Relaxed structures: V2Mn

Biaxial strain was applied to V2Mn in the (110) plane. Positive strain is tensile. The atoms and the rest of the lattice relaxed, so that the only stress is the imposed one.

V2Mn (I4/mmm), relaxed in optB88-vdW (VASP):
{"group": "I4/mmm", "cell": {"a": 2.884, "c": 8.803}, "sites": [["Mn", "2a", 0, 0, 0], ["V", "4e", 0, 0, 0.3388]]}

V2Mn (I4/mmm), relaxed in MS-B86bl (VASP):
{"group": "I4/mmm", "cell": {"a": 2.882, "c": 8.806}, "sites": [["Mn", "2a", 0, 0, 0], ["V", "4e", 0, 0, 0.3398]]}

V2Mn (I4/mmm), relaxed in HISS (our DFT code):
{"group": "I4/mmm", "cell": {"a": 2.847, "c": 8.784}, "sites": [["Mn", "2a", 0, 0, 0], ["V", "4e", 0, 0, 0.3422]]}

V2Mn (I4/mmm), -0.5% biaxial strain in the (110) plane, relaxed in r2SCAN (our DFT code):
{"group": "Fmmm", "cell": {"a": 4.044, "b": 4.083, "c": 8.765}, "sites": [["Mn", "4a", 0, 0, 0], ["V", "8i", 0, 0, 0.3397]]}

V2Mn (I4/mmm), -0.5% biaxial strain in the (110) plane, relaxed in PBEsol (our DFT code):
{"group": "Fmmm", "cell": {"a": 4.023, "b": 4.063, "c": 8.68}, "sites": [["Mn", "4a", 0, 0, 0], ["V", "8i", 0, 0, 0.3386]]}

V2Mn (I4/mmm), -0.5% biaxial strain in the (110) plane, relaxed in optB88-vdW (VASP):
{"group": "Fmmm", "cell": {"a": 4.058, "b": 4.098, "c": 8.759}, "sites": [["Mn", "4a", 0, 0, 0], ["V", "8i", 0, 0, 0.3387]]}

V2Mn (I4/mmm), -0.5% biaxial strain in the (110) plane, relaxed in r2SCAN+rVV10 (VASP):
{"group": "Fmmm", "cell": {"a": 4.037, "b": 4.077, "c": 8.751}, "sites": [["Mn", "4a", 0, 0, 0], ["V", "8i", 0, 0, 0.3398]]}

V2Mn (I4/mmm), -0.5% biaxial strain in the (110) plane, relaxed in MS-B86bl (VASP):
{"group": "Fmmm", "cell": {"a": 4.055, "b": 4.087, "c": 8.763}, "sites": [["Mn", "4a", 0, 0, 0], ["V", "8i", 0, 0, 0.3396]]}

V2Mn (I4/mmm), -0.5% biaxial strain in the (110) plane, relaxed in HISS (our DFT code):
{"group": "Fmmm", "cell": {"a": 4.006, "b": 4.042, "c": 8.742}, "sites": [["Mn", "4a", 0, 0, 0], ["V", "8i", 0, 0, 0.3421]]}

V2Mn (I4/mmm), -0.5% biaxial strain in the (110) plane, relaxed in HSE06 (our DFT code):
{"group": "Fmmm", "cell": {"a": 4.02, "b": 4.057, "c": 8.754}, "sites": [["Mn", "4a", 0, 0, 0], ["V", "8i", 0, 0, 0.3413]]}

V2Mn (I4/mmm), -0.5% biaxial strain in the (110) plane, relaxed in LDA (SIESTA):
{"group": "Fmmm", "cell": {"a": 3.995, "b": 4.036, "c": 8.61}, "sites": [["Mn", "4a", 0, 0, 0], ["V", "8i", 0, 0, 0.3383]]}

V2Mn (I4/mmm), -1% biaxial strain in the (110) plane, relaxed in r2SCAN (our DFT code):
{"group": "Fmmm", "cell": {"a": 4.024, "b": 4.101, "c": 8.721}, "sites": [["Mn", "4a", 0, 0, 0], ["V", "8i", 0, 0, 0.3396]]}

V2Mn (I4/mmm), -1% biaxial strain in the (110) plane, relaxed in PBEsol (our DFT code):
{"group": "Fmmm", "cell": {"a": 4.003, "b": 4.082, "c": 8.636}, "sites": [["Mn", "4a", 0, 0, 0], ["V", "8i", 0, 0, 0.3384]]}

V2Mn (I4/mmm), -1% biaxial strain in the (110) plane, relaxed in optB88-vdW (VASP):
{"group": "Fmmm", "cell": {"a": 4.038, "b": 4.117, "c": 8.715}, "sites": [["Mn", "4a", 0, 0, 0], ["V", "8i", 0, 0, 0.3385]]}

V2Mn (I4/mmm), -1% biaxial strain in the (110) plane, relaxed in r2SCAN+rVV10 (VASP):
{"group": "Fmmm", "cell": {"a": 4.017, "b": 4.096, "c": 8.707}, "sites": [["Mn", "4a", 0, 0, 0], ["V", "8i", 0, 0, 0.3396]]}

V2Mn (I4/mmm), -1% biaxial strain in the (110) plane, relaxed in HISS (our DFT code):
{"group": "Fmmm", "cell": {"a": 3.986, "b": 4.06, "c": 8.698}, "sites": [["Mn", "4a", 0, 0, 0], ["V", "8i", 0, 0, 0.342]]}

V2Mn (I4/mmm), -1% biaxial strain in the (110) plane, relaxed in HSE06 (our DFT code):
{"group": "Fmmm", "cell": {"a": 3.999, "b": 4.074, "c": 8.71}, "sites": [["Mn", "4a", 0, 0, 0], ["V", "8i", 0, 0, 0.3412]]}

V2Mn (I4/mmm), -1% biaxial strain in the (110) plane, relaxed in LDA (SIESTA):
{"group": "Fmmm", "cell": {"a": 3.975, "b": 4.056, "c": 8.567}, "sites": [["Mn", "4a", 0, 0, 0], ["V", "8i", 0, 0, 0.3382]]}

V2Mn (I4/mmm), -1.5% biaxial strain in the (110) plane, relaxed in r2SCAN (our DFT code):
{"group": "Fmmm", "cell": {"a": 4.004, "b": 4.12, "c": 8.677}, "sites": [["Mn", "4a", 0, 0, 0], ["V", "8i", 0, 0, 0.3394]]}

V2Mn (I4/mmm), -1.5% biaxial strain in the (110) plane, relaxed in PBEsol (our DFT code):
{"group": "Fmmm", "cell": {"a": 3.983, "b": 4.101, "c": 8.593}, "sites": [["Mn", "4a", 0, 0, 0], ["V", "8i", 0, 0, 0.3382]]}

V2Mn (I4/mmm), -1.5% biaxial strain in the (110) plane, relaxed in optB88-vdW (VASP):
{"group": "Fmmm", "cell": {"a": 4.017, "b": 4.137, "c": 8.671}, "sites": [["Mn", "4a", 0, 0, 0], ["V", "8i", 0, 0, 0.3383]]}

V2Mn (I4/mmm), -1.5% biaxial strain in the (110) plane, relaxed in r2SCAN+rVV10 (VASP):
{"group": "Fmmm", "cell": {"a": 3.997, "b": 4.115, "c": 8.663}, "sites": [["Mn", "4a", 0, 0, 0], ["V", "8i", 0, 0, 0.3394]]}

V2Mn (I4/mmm), -1.5% biaxial strain in the (110) plane, relaxed in MS-B86bl (VASP):
{"group": "Fmmm", "cell": {"a": 4.014, "b": 4.123, "c": 8.674}, "sites": [["Mn", "4a", 0, 0, 0], ["V", "8i", 0, 0, 0.3393]]}

V2Mn (I4/mmm), -1.5% biaxial strain in the (110) plane, relaxed in HISS (our DFT code):
{"group": "Fmmm", "cell": {"a": 3.966, "b": 4.077, "c": 8.654}, "sites": [["Mn", "4a", 0, 0, 0], ["V", "8i", 0, 0, 0.3419]]}

V2Mn (I4/mmm), -1.5% biaxial strain in the (110) plane, relaxed in HSE06 (our DFT code):
{"group": "Fmmm", "cell": {"a": 3.979, "b": 4.092, "c": 8.666}, "sites": [["Mn", "4a", 0, 0, 0], ["V", "8i", 0, 0, 0.341]]}

V2Mn (I4/mmm), -1.5% biaxial strain in the (110) plane, relaxed in LDA (SIESTA):
{"group": "Fmmm", "cell": {"a": 3.955, "b": 4.076, "c": 8.523}, "sites": [["Mn", "4a", 0, 0, 0], ["V", "8i", 0, 0, 0.338]]}

V2Mn (I4/mmm), -1.5% biaxial strain in the (110) plane, other dimensions held, relaxed in r2SCAN (our DFT code):
{"group": "Fmmm", "cell": {"a": 4.004, "b": 4.065, "c": 8.677}, "sites": [["Mn", "4a", 0, 0, 0], ["V", "8i", 0, 0, 0.3394]]}

V2Mn (I4/mmm), -1.5% biaxial strain in the (110) plane, other dimensions held, relaxed in PBEsol (our DFT code):
{"group": "Fmmm", "cell": {"a": 3.983, "b": 4.043, "c": 8.593}, "sites": [["Mn", "4a", 0, 0, 0], ["V", "8i", 0, 0, 0.3383]]}

V2Mn (I4/mmm), -1.5% biaxial strain in the (110) plane, other dimensions held, relaxed in optB88-vdW (VASP):
{"group": "Fmmm", "cell": {"a": 4.017, "b": 4.078, "c": 8.671}, "sites": [["Mn", "4a", 0, 0, 0], ["V", "8i", 0, 0, 0.3384]]}

V2Mn (I4/mmm), -1.5% biaxial strain in the (110) plane, other dimensions held, relaxed in r2SCAN+rVV10 (VASP):
{"group": "Fmmm", "cell": {"a": 3.997, "b": 4.058, "c": 8.663}, "sites": [["Mn", "4a", 0, 0, 0], ["V", "8i", 0, 0, 0.3394]]}

V2Mn (I4/mmm), -1.5% biaxial strain in the (110) plane, other dimensions held, relaxed in MS-B86bl (VASP):
{"group": "Fmmm", "cell": {"a": 4.014, "b": 4.075, "c": 8.674}, "sites": [["Mn", "4a", 0, 0, 0], ["V", "8i", 0, 0, 0.3392]]}

V2Mn (I4/mmm), -1.5% biaxial strain in the (110) plane, other dimensions held, relaxed in HISS (our DFT code):
{"group": "Fmmm", "cell": {"a": 3.966, "b": 4.026, "c": 8.654}, "sites": [["Mn", "4a", 0, 0, 0], ["V", "8i", 0, 0, 0.3419]]}

V2Mn (I4/mmm), -1.5% biaxial strain in the (110) plane, other dimensions held, relaxed in HSE06 (our DFT code):
{"group": "Fmmm", "cell": {"a": 3.979, "b": 4.04, "c": 8.666}, "sites": [["Mn", "4a", 0, 0, 0], ["V", "8i", 0, 0, 0.341]]}

V2Mn (I4/mmm), -1.5% biaxial strain in the (110) plane, other dimensions held, relaxed in LDA (SIESTA):
{"group": "Fmmm", "cell": {"a": 3.955, "b": 4.015, "c": 8.523}, "sites": [["Mn", "4a", 0, 0, 0], ["V", "8i", 0, 0, 0.338]]}
